Relaxed structures: Cu5NiSn2

Biaxial strain was applied to Cu5NiSn2 in the (010) plane. Positive strain is tensile. Indices refer to the conventional cell of the ordered crystal (Amm2). On the hexagonal axes of the simpler crystal in which Ni and Cu aren't told apart, (010) is of the type {11-20}. The atoms and the rest of the lattice relaxed, so that the only stress is the imposed one.

Cu5NiSn2 (Amm2), relaxed in r2SCAN (VASP):
{"group": "Amm2", "cell": {"a": 4.276, "b": 5.389, "c": 9.569}, "sites": [["Cu", "2b", 0.5, 0, 0.8446], ["Cu", "4d", 0, 0.2341, 0.9238], ["Cu", "4e", 0.5, 0.2353, 0.0745], ["Ni", "2a", 0, 0, 0.1645], ["Sn", "2a", 0, 0, 0.6679], ["Sn", "2b", 0.5, 0, 0.3265]]}

Cu5NiSn2 (Amm2), relaxed in LDA (SIESTA):
{"group": "Amm2", "cell": {"a": 4.179, "b": 5.331, "c": 9.419}, "sites": [["Cu", "2b", 0.5, 0, 0.8458], ["Cu", "4d", 0, 0.232, 0.9244], ["Cu", "4e", 0.5, 0.2339, 0.0745], ["Ni", "2a", 0, 0, 0.1615], ["Sn", "2a", 0, 0, 0.6677], ["Sn", "2b", 0.5, 0, 0.327]]}

Cu5NiSn2 (Amm2), -1% biaxial strain in the (010) plane, relaxed in r2SCAN (VASP):
{"group": "Amm2", "cell": {"a": 4.233, "b": 5.467, "c": 9.475}, "sites": [["Cu", "2b", 0.5, 0, 0.8436], ["Cu", "4d", 0, 0.2315, 0.9232], ["Cu", "4e", 0.5, 0.233, 0.0753], ["Ni", "2a", 0, 0, 0.1644], ["Sn", "2a", 0, 0, 0.6664], ["Sn", "2b", 0.5, 0, 0.3285]]}

Cu5NiSn2 (Amm2), -1% biaxial strain in the (010) plane, relaxed in PBEsol (VASP):
{"group": "Amm2", "cell": {"a": 4.211, "b": 5.451, "c": 9.416}, "sites": [["Cu", "2b", 0.5, 0, 0.8435], ["Cu", "4d", 0, 0.2321, 0.9228], ["Cu", "4e", 0.5, 0.2334, 0.0758], ["Ni", "2a", 0, 0, 0.1642], ["Sn", "2a", 0, 0, 0.6661], ["Sn", "2b", 0.5, 0, 0.329]]}

Cu5NiSn2 (Amm2), -1% biaxial strain in the (010) plane, relaxed in LDA (SIESTA):
{"group": "Amm2", "cell": {"a": 4.138, "b": 5.406, "c": 9.319}, "sites": [["Cu", "2b", 0.5, 0, 0.8449], ["Cu", "4d", 0, 0.2295, 0.9235], ["Cu", "4e", 0.5, 0.2311, 0.0755], ["Ni", "2a", 0, 0, 0.1618], ["Sn", "2a", 0, 0, 0.6657], ["Sn", "2b", 0.5, 0, 0.3296]]}

Cu5NiSn2 (Amm2), -2% biaxial strain in the (010) plane, relaxed in r2SCAN (VASP):
{"group": "Amm2", "cell": {"a": 4.191, "b": 5.549, "c": 9.38}, "sites": [["Cu", "2b", 0.5, 0, 0.8431], ["Cu", "4d", 0, 0.2294, 0.9222], ["Cu", "4e", 0.5, 0.2306, 0.0764], ["Ni", "2a", 0, 0, 0.1644], ["Sn", "2a", 0, 0, 0.6645], ["Sn", "2b", 0.5, 0, 0.3308]]}

Cu5NiSn2 (Amm2), -2% biaxial strain in the (010) plane, relaxed in PBEsol (VASP):
{"group": "Amm2", "cell": {"a": 4.168, "b": 5.531, "c": 9.321}, "sites": [["Cu", "2b", 0.5, 0, 0.8426], ["Cu", "4d", 0, 0.2296, 0.9219], ["Cu", "4e", 0.5, 0.2308, 0.0768], ["Ni", "2a", 0, 0, 0.1644], ["Sn", "2a", 0, 0, 0.6641], ["Sn", "2b", 0.5, 0, 0.3314]]}

Cu5NiSn2 (Amm2), -2% biaxial strain in the (010) plane, relaxed in LDA (SIESTA):
{"group": "Amm2", "cell": {"a": 4.097, "b": 5.486, "c": 9.225}, "sites": [["Cu", "2b", 0.5, 0, 0.8438], ["Cu", "4d", 0, 0.227, 0.9227], ["Cu", "4e", 0.5, 0.2283, 0.0765], ["Ni", "2a", 0, 0, 0.1624], ["Sn", "2a", 0, 0, 0.6635], ["Sn", "2b", 0.5, 0, 0.3321]]}

Cu5NiSn2 (Amm2), -3% biaxial strain in the (010) plane, relaxed in r2SCAN (VASP):
{"group": "Amm2", "cell": {"a": 4.148, "b": 5.632, "c": 9.284}, "sites": [["Cu", "2b", 0.5, 0, 0.8428], ["Cu", "4d", 0, 0.2272, 0.9211], ["Cu", "4e", 0.5, 0.2284, 0.0776], ["Ni", "2a", 0, 0, 0.1643], ["Sn", "2a", 0, 0, 0.6624], ["Sn", "2b", 0.5, 0, 0.3332]]}

Cu5NiSn2 (Amm2), -3% biaxial strain in the (010) plane, relaxed in PBEsol (VASP):
{"group": "Amm2", "cell": {"a": 4.126, "b": 5.619, "c": 9.226}, "sites": [["Cu", "2b", 0.5, 0, 0.8417], ["Cu", "4d", 0, 0.2268, 0.9209], ["Cu", "4e", 0.5, 0.2277, 0.0779], ["Ni", "2a", 0, 0, 0.1648], ["Sn", "2a", 0, 0, 0.6617], ["Sn", "2b", 0.5, 0, 0.3341]]}

Cu5NiSn2 (Amm2), -3% biaxial strain in the (010) plane, relaxed in LDA (SIESTA):
{"group": "Amm2", "cell": {"a": 4.055, "b": 5.572, "c": 9.131}, "sites": [["Cu", "2b", 0.5, 0, 0.843], ["Cu", "4d", 0, 0.2245, 0.9217], ["Cu", "4e", 0.5, 0.2255, 0.0775], ["Ni", "2a", 0, 0, 0.1628], ["Sn", "2a", 0, 0, 0.6612], ["Sn", "2b", 0.5, 0, 0.3347]]}

Cu5NiSn2 (Amm2), -3% biaxial strain in the (010) plane, other dimensions held, relaxed in r2SCAN (VASP):
{"group": "Amm2", "cell": {"a": 4.148, "b": 5.389, "c": 9.284}, "sites": [["Cu", "2b", 0.5, 0, 0.8428], ["Cu", "4d", 0, 0.2331, 0.9223], ["Cu", "4e", 0.5, 0.2344, 0.0764], ["Ni", "2a", 0, 0, 0.1644], ["Sn", "2a", 0, 0, 0.666], ["Sn", "2b", 0.5, 0, 0.3296]]}

Cu5NiSn2 (Amm2), -3% biaxial strain in the (010) plane, other dimensions held, relaxed in PBEsol (VASP):
{"group": "Amm2", "cell": {"a": 4.126, "b": 5.372, "c": 9.226}, "sites": [["Cu", "2b", 0.5, 0, 0.8425], ["Cu", "4d", 0, 0.2332, 0.9219], ["Cu", "4e", 0.5, 0.2344, 0.0768], ["Ni", "2a", 0, 0, 0.1643], ["Sn", "2a", 0, 0, 0.6657], ["Sn", "2b", 0.5, 0, 0.3301]]}

Cu5NiSn2 (Amm2), -3% biaxial strain in the (010) plane, other dimensions held, relaxed in LDA (SIESTA):
{"group": "Amm2", "cell": {"a": 4.055, "b": 5.332, "c": 9.131}, "sites": [["Cu", "2b", 0.5, 0, 0.8436], ["Cu", "4d", 0, 0.2305, 0.9227], ["Cu", "4e", 0.5, 0.2321, 0.0764], ["Ni", "2a", 0, 0, 0.1625], ["Sn", "2a", 0, 0, 0.6651], ["Sn", "2b", 0.5, 0, 0.3306]]}
